Li2LaNi (Cmcm)

This crystal was built from Mg2LaNi (Cmcm) by replacing Mg by Li.

Structure relaxed by r2SCAN in the program VASP. Also run on that structure: the hybrid HSE06 (VASP). Relaxed separately: PBEsol (VASP) and the machine-learned potential PET-OMat-S.

Computing times, on virtual CPUs of a shared Intel Xeon server
Method | k-points | One run
r2SCAN (VASP) | 9×9×4 | not given
PBEsol (VASP) | 9×9×4 | not given
HSE06 (VASP) | 8×8×4 | not given
PET-OMat-S | n/a | under 1 s on 1 CPU
PBEsol+DMFT (w2dynamics) | 10×10×4 | 12 min on 8 CPUs
One run is the wall time to compute the 8-atom cell from scratch, at fixed geometry with those k-points, plus any analysis of its bands, orbitals and charges, which differs between methods. HSE06 (VASP) takes its exact exchange from every second k-point along each axis. DMFT's k-points and times are for primitive cells, which can have fewer atoms, and one run covers its bands and all the iterations of its loop.

The cell's proportions changed by 23% as it relaxed. The properties listed below are for a state with no moment on Ni. HSE06 tends to make a metal's bands too wide and its moments too large, so a GGA is often nearer to measurement. The density of states is a broadened average over interpolated bands, and can be 20% or more from the value at the Fermi level itself.

The crystal is orthorhombic, Cmcm (No. 63), with a = 3.758 Å, b = 9.688 Å, c = 9.021 Å. Its sites are Li 8f (0, 0.666, 0.053); Ni 4c (0, 0.237, 1/4); La 4c (0, 0.060, 3/4).

Property | r2SCAN | HSE06 | PBEsol | PET-OMat-S
Formation energy (eV/atom) | −0.031 | n/a | −0.022 | −0.078
Volume per atom (Å³) | 20.53 | n/a | 19.71 | 20.35
Bulk modulus (GPa) | n/a | n/a | n/a | 34
Density of states at E_F (states/eV per atom) | 0.60 | 0.48 | 0.64 | n/a

It has no band gap in r2SCAN, and the states at the Fermi level are mainly La d and Ni d. It has none in HSE06 either. BEEF-vdW in the program VASP has no result, as it relaxes the crystal to another structure. Dynamical mean-field theory (PBEsol+DMFT in w2dynamics; U = 8.5 eV and J = 0.93 eV on Ni d; no 4f states) describes the paramagnet at 600 K. Such results depend on U and J. The paramagnet is a Fermi liquid. It has a mass enhancement of 1.1 and no large unscreened d moment.

At 0 K, PET-OMat-S finds no imaginary vibration in a supercell of 64 atoms.